Relaxed structures: CdHgSe2

In CdHgSe2, one Cd atom in 8 (site 2 of 2) was replaced by Al or Zn. All runs used one cell of 32 atoms, in which the atoms and the lattice relaxed.

CdHgSe2 (P3m1), relaxed in PBEsol (Quantum ESPRESSO):
{"group": "P3m1", "cell": {"a": 4.327, "c": 14.122}, "sites": [["Cd", "1a", 0, 0, 0.9986], ["Cd", "1b", "1/3", "2/3", 0.7508], ["Hg", "1a", 0, 0, 0.5014], ["Hg", "1b", "1/3", "2/3", 0.2492], ["Se", "1a", 0, 0, 0.1862], ["Se", "1a", 0, 0, 0.6899], ["Se", "1b", "1/3", "2/3", 0.4376], ["Se", "1b", "1/3", "2/3", 0.9381]]}

Al substituting for Cd (site 2 of 2) in CdHgSe2 (P3m1), 1 in 8, relaxed in PBEsol (Quantum ESPRESSO):
{"group": "P3m1", "cell": {"a": 8.634, "c": 14.143}, "sites": [["Al", "1a", 0, 0, 0.0006], ["Cd", "1c", "2/3", "1/3", 0.7421], ["Cd", "3d", 0.1639, 0.3279, 0.7526], ["Cd", "3d", 0.5045, 0.0089, 0.0009], ["Hg", "1a", 0, 0, 0.4975], ["Hg", "1c", "2/3", "1/3", 0.2607], ["Hg", "3d", 0.0062, 0.5031, 0.5014], ["Hg", "3d", 0.1685, 0.337, 0.2465], ["Se", "1a", 0, 0, 0.1717], ["Se", "1a", 0, 0, 0.6871], ["Se", "1c", "2/3", "1/3", 0.446], ["Se", "1c", "2/3", "1/3", 0.9304], ["Se", "3d", 0.0053, 0.5026, 0.6921], ["Se", "3d", 0.1559, 0.3118, 0.9435], ["Se", "3d", 0.1662, 0.3325, 0.4343], ["Se", "3d", 0.5028, 0.0056, 0.1857]]}

Zn substituting for Cd (site 2 of 2) in CdHgSe2 (P3m1), 1 in 8, relaxed in PBEsol (Quantum ESPRESSO):
{"group": "P3m1", "cell": {"a": 8.609, "c": 14.063}, "sites": [["Cd", "1c", "2/3", "1/3", 0.748], ["Cd", "3d", 0.1652, 0.3305, 0.755], ["Cd", "3d", 0.5002, 0.0003, 0.9979], ["Hg", "1a", 0, 0, 0.5011], ["Hg", "1c", "2/3", "1/3", 0.2515], ["Hg", "3d", 0.0027, 0.5013, 0.5019], ["Hg", "3d", 0.1646, 0.3293, 0.2461], ["Se", "1a", 0, 0, 0.1743], ["Se", "1a", 0, 0, 0.6894], ["Se", "1c", "2/3", "1/3", 0.4399], ["Se", "1c", "2/3", "1/3", 0.9358], ["Se", "3d", 0.0032, 0.5016, 0.6912], ["Se", "3d", 0.1585, 0.317, 0.9431], ["Se", "3d", 0.1663, 0.3325, 0.4353], ["Se", "3d", 0.5005, 0.001, 0.1858], ["Zn", "1a", 0, 0, 0.9982]]}
